Relaxed structures: Mg2CdZnSe2S2

In Mg2CdZnSe2S2, every Mg atom was replaced by Be or Ca. Each began in the structure of Mg2CdZnSe2S2, and the atoms and the lattice relaxed within its symmetry.

Mg2CdZnSe2S2 (C2), relaxed in r2SCAN-L (VASP):
{"group": "C2", "cell": {"a": 12.76, "b": 5.807, "c": 5.804, "beta": 116.56}, "sites": [["Cd", "2a", 0, 0.9849, 0], ["Mg", "4c", 0.25, 0.4984, 0.2672], ["S", "4c", 0.126, 0.7356, 0.3917], ["Se", "4c", 0.1266, 0.266, 0.8619], ["Zn", "2b", 0, 0.5152, 0.5]]}

Mg2CdZnSe2S2 (C2), relaxed in r2SCAN+D3(BJ)-ATM (our DFT code):
{"group": "C2", "cell": {"a": 12.74, "b": 5.787, "c": 5.782, "beta": 116.51}, "sites": [["Cd", "2a", 0, 0.9859, 0], ["Mg", "4c", 0.2499, 0.4978, 0.2665], ["S", "4c", 0.1247, 0.7362, 0.3894], ["Se", "4c", 0.1254, 0.2655, 0.8607], ["Zn", "2b", 0, 0.5152, 0.5]]}

Mg2CdZnSe2S2 (C2), relaxed in HSE06 (our DFT code):
{"group": "C2", "cell": {"a": 12.84, "b": 5.819, "c": 5.815, "beta": 116.49}, "sites": [["Cd", "2a", 0, 0.986, 0], ["Mg", "4c", 0.2499, 0.498, 0.2668], ["S", "4c", 0.1249, 0.7371, 0.3886], ["Se", "4c", 0.1255, 0.2643, 0.8619], ["Zn", "2b", 0, 0.515, 0.5]]}

Mg2CdZnSe2S2 (C2), relaxed in vdW-DF (SIESTA):
{"group": "C2", "cell": {"a": 13.168, "b": 5.983, "c": 5.981, "beta": 116.54}, "sites": [["Cd", "2a", 0, 0.985, 0], ["Mg", "4c", 0.2499, 0.4983, 0.2669], ["S", "4c", 0.127, 0.7379, 0.3903], ["Se", "4c", 0.1275, 0.2635, 0.8648], ["Zn", "2b", 0, 0.5155, 0.5]]}

Be2CdZnSe2S2 (C2), relaxed in PBEsol (our DFT code):
{"group": "C2", "cell": {"a": 12.084, "b": 5.297, "c": 5.311, "beta": 115.67}, "sites": [["Be", "4c", 0.25, 0.9997, 0.7306], ["Cd", "2a", 0, 0.981, 0], ["S", "4c", 0.1455, 0.7373, 0.4102], ["Se", "4c", 0.1431, 0.2644, 0.8807], ["Zn", "2b", 0, 0.5162, 0.5]]}

Be2CdZnSe2S2 (C2), relaxed in HSE06 (our DFT code):
{"group": "C2", "cell": {"a": 12.204, "b": 5.329, "c": 5.346, "beta": 115.59}, "sites": [["Be", "4c", 0.25, 0.9998, 0.7305], ["Cd", "2a", 0, 0.9819, 0], ["S", "4c", 0.146, 0.738, 0.4099], ["Se", "4c", 0.1433, 0.2637, 0.8816], ["Zn", "2b", 0, 0.515, 0.5]]}

Ca2CdZnSe2S2 (C2), relaxed in PBEsol (our DFT code):
{"group": "C2", "cell": {"a": 13.299, "b": 5.939, "c": 5.965, "beta": 112.47}, "sites": [["Ca", "4c", 0.2471, 0.4705, 0.2635], ["Cd", "2a", 0, 0.998, 0], ["S", "4c", 0.1091, 0.7454, 0.3584], ["Se", "4c", 0.113, 0.2716, 0.8286], ["Zn", "2b", 0, 0.5272, 0.5]]}

Ca2CdZnSe2S2 (C2), relaxed in r2SCAN-L (VASP):
{"group": "C2", "cell": {"a": 13.511, "b": 6.075, "c": 6.037, "beta": 114.68}, "sites": [["Ca", "4c", 0.2489, 0.4879, 0.2648], ["Cd", "2a", 0, 0.9897, 0], ["S", "4c", 0.11, 0.7388, 0.37], ["Se", "4c", 0.1124, 0.268, 0.84], ["Zn", "2b", 0, 0.5207, 0.5]]}

Ca2CdZnSe2S2 (C2), relaxed in r2SCAN+D3(BJ)-ATM (our DFT code):
{"group": "C2", "cell": {"a": 13.451, "b": 6.014, "c": 5.993, "beta": 113.77}, "sites": [["Ca", "4c", 0.2483, 0.4818, 0.2642], ["Cd", "2a", 0, 0.993, 0], ["S", "4c", 0.1091, 0.7414, 0.3651], ["Se", "4c", 0.1121, 0.2692, 0.8358], ["Zn", "2b", 0, 0.5222, 0.5]]}

Ca2CdZnSe2S2 (C2), relaxed in HSE06 (our DFT code):
{"group": "C2", "cell": {"a": 13.614, "b": 6.097, "c": 6.053, "beta": 115.08}, "sites": [["Ca", "4c", 0.2493, 0.4917, 0.2652], ["Cd", "2a", 0, 0.9884, 0], ["S", "4c", 0.1096, 0.7392, 0.3698], ["Se", "4c", 0.1114, 0.2656, 0.8433], ["Zn", "2b", 0, 0.5186, 0.5]]}

Ca2CdZnSe2S2 (C2), relaxed in vdW-DF (SIESTA):
{"group": "C2", "cell": {"a": 13.834, "b": 6.293, "c": 6.252, "beta": 115.8}, "sites": [["Ca", "4c", 0.2494, 0.4936, 0.2656], ["Cd", "2a", 0, 0.9873, 0], ["S", "4c", 0.113, 0.739, 0.3739], ["Se", "4c", 0.115, 0.2643, 0.8487], ["Zn", "2b", 0, 0.5189, 0.5]]}
